Relaxed structures: MgCd5S4Te2

In MgCd5S4Te2, a fraction x of the Te atoms was replaced by Se. Every composition used one cell of 12 atoms with 2 of these sites, and the atoms and the lattice relaxed.

MgCd5S4Te2 (Cm), relaxed in mBEEF (VASP):
{"group": "Cm", "cell": {"a": 15.94, "b": 4.309, "c": 10.256, "beta": 105.38}, "sites": [["Cd", "2a", 0.1146, 0.5, 0.708], ["Cd", "2a", 0.2226, 0, 0.4392], ["Cd", "2a", 0.2709, 0, 0.0443], ["Cd", "2a", 0.3748, 0.5, 0.7749], ["Cd", "2a", 0.4439, 0.5, 0.4125], ["Mg", "2a", 0.075, 0.5, 0.125], ["S", "2a", 0.1017, 0, 0.5665], ["S", "2a", 0.1538, 0, 0.1803], ["S", "2a", 0.2556, 0.5, 0.9002], ["S", "2a", 0.3125, 0.5, 0.5154], ["Te", "2a", 0.4333, 0, 0.2371], ["Te", "2a", 0.4873, 0, 0.8508]]}

MgCd5S4Te2 (Cm), relaxed in WC (SIESTA):
{"group": "Cm", "cell": {"a": 15.74, "b": 4.278, "c": 10.031, "beta": 105.4}, "sites": [["Cd", "2a", 0.1177, 0.5, 0.7045], ["Cd", "2a", 0.2242, 0, 0.438], ["Cd", "2a", 0.2695, 0, 0.0437], ["Cd", "2a", 0.3719, 0.5, 0.7743], ["Cd", "2a", 0.4459, 0.5, 0.4214], ["Mg", "2a", 0.0734, 0.5, 0.1237], ["S", "2a", 0.1045, 0, 0.5668], ["S", "2a", 0.1547, 0, 0.18], ["S", "2a", 0.2553, 0.5, 0.9028], ["S", "2a", 0.3109, 0.5, 0.5141], ["Te", "2a", 0.4322, 0, 0.2412], ["Te", "2a", 0.4859, 0, 0.8434]]}

MgCd5S4TeSe (Cm), relaxed in PBEsol (our DFT code):
{"group": "Cm", "cell": {"a": 15.537, "b": 4.217, "c": 10.012, "beta": 105.25}, "sites": [["Cd", "2a", 0.1156, 0.5, 0.7075], ["Cd", "2a", 0.2251, 0, 0.4383], ["Cd", "2a", 0.2739, 0, 0.0512], ["Cd", "2a", 0.3728, 0.5, 0.7705], ["Cd", "2a", 0.446, 0.5, 0.4007], ["Mg", "2a", 0.067, 0.5, 0.1347], ["S", "2a", 0.102, 0, 0.563], ["S", "2a", 0.1526, 0, 0.1817], ["S", "2a", 0.257, 0.5, 0.9048], ["S", "2a", 0.3157, 0.5, 0.5101], ["Se", "2a", 0.4309, 0, 0.2385], ["Te", "2a", 0.4873, 0, 0.853]]}

MgCd5S4TeSe (Cm), relaxed in r2SCAN (our DFT code):
{"group": "Cm", "cell": {"a": 15.657, "b": 4.251, "c": 10.104, "beta": 105.22}, "sites": [["Cd", "2a", 0.116, 0.5, 0.7082], ["Cd", "2a", 0.2249, 0, 0.4376], ["Cd", "2a", 0.2739, 0, 0.0524], ["Cd", "2a", 0.3728, 0.5, 0.7702], ["Cd", "2a", 0.4465, 0.5, 0.4005], ["Mg", "2a", 0.0663, 0.5, 0.1335], ["S", "2a", 0.1024, 0, 0.5636], ["S", "2a", 0.1511, 0, 0.1813], ["S", "2a", 0.2573, 0.5, 0.9056], ["S", "2a", 0.3157, 0.5, 0.5095], ["Se", "2a", 0.4317, 0, 0.2384], ["Te", "2a", 0.4873, 0, 0.8532]]}

MgCd5S4TeSe (Cm), relaxed in mBEEF (VASP):
{"group": "Cm", "cell": {"a": 15.729, "b": 4.257, "c": 10.159, "beta": 105.2}, "sites": [["Cd", "2a", 0.1162, 0.5, 0.7092], ["Cd", "2a", 0.2237, 0, 0.4384], ["Cd", "2a", 0.2728, 0, 0.0513], ["Cd", "2a", 0.3767, 0.5, 0.7719], ["Cd", "2a", 0.4448, 0.5, 0.3982], ["Mg", "2a", 0.066, 0.5, 0.1338], ["S", "2a", 0.1007, 0, 0.5631], ["S", "2a", 0.1502, 0, 0.1817], ["S", "2a", 0.2586, 0.5, 0.904], ["S", "2a", 0.3158, 0.5, 0.511], ["Se", "2a", 0.4315, 0, 0.2365], ["Te", "2a", 0.4891, 0, 0.8549]]}

MgCd5S4TeSe (Cm), relaxed in WC (SIESTA):
{"group": "Cm", "cell": {"a": 15.521, "b": 4.219, "c": 9.966, "beta": 105.22}, "sites": [["Cd", "2a", 0.1176, 0.5, 0.707], ["Cd", "2a", 0.2261, 0, 0.4376], ["Cd", "2a", 0.2724, 0, 0.0502], ["Cd", "2a", 0.3728, 0.5, 0.7701], ["Cd", "2a", 0.4474, 0.5, 0.4033], ["Mg", "2a", 0.0648, 0.5, 0.1351], ["S", "2a", 0.1034, 0, 0.5634], ["S", "2a", 0.1518, 0, 0.1813], ["S", "2a", 0.2577, 0.5, 0.9055], ["S", "2a", 0.3156, 0.5, 0.5095], ["Se", "2a", 0.4289, 0, 0.2401], ["Te", "2a", 0.4876, 0, 0.851]]}

MgCd5S4Se2 (Cm), relaxed in PBEsol (our DFT code):
{"group": "Cm", "cell": {"a": 15.352, "b": 4.167, "c": 9.896, "beta": 105.22}, "sites": [["Cd", "2a", 0.1125, 0.5, 0.7161], ["Cd", "2a", 0.2222, 0, 0.4405], ["Cd", "2a", 0.2742, 0, 0.0521], ["Cd", "2a", 0.3829, 0.5, 0.7771], ["Cd", "2a", 0.4446, 0.5, 0.3986], ["Mg", "2a", 0.0637, 0.5, 0.1167], ["S", "2a", 0.0991, 0, 0.5687], ["S", "2a", 0.1506, 0, 0.1794], ["S", "2a", 0.26, 0.5, 0.9032], ["S", "2a", 0.3163, 0.5, 0.5147], ["Se", "2a", 0.4327, 0, 0.2349], ["Se", "2a", 0.4871, 0, 0.8522]]}

MgCd5S4Se2 (Cm), relaxed in WC (SIESTA):
{"group": "Cm", "cell": {"a": 15.319, "b": 4.17, "c": 9.867, "beta": 105.07}, "sites": [["Cd", "2a", 0.1141, 0.5, 0.7159], ["Cd", "2a", 0.223, 0, 0.4406], ["Cd", "2a", 0.273, 0, 0.0508], ["Cd", "2a", 0.3833, 0.5, 0.7762], ["Cd", "2a", 0.4456, 0.5, 0.4001], ["Mg", "2a", 0.0621, 0.5, 0.1168], ["S", "2a", 0.0998, 0, 0.5692], ["S", "2a", 0.1502, 0, 0.18], ["S", "2a", 0.2608, 0.5, 0.9034], ["S", "2a", 0.3162, 0.5, 0.5144], ["Se", "2a", 0.4309, 0, 0.2359], ["Se", "2a", 0.4872, 0, 0.8507]]}
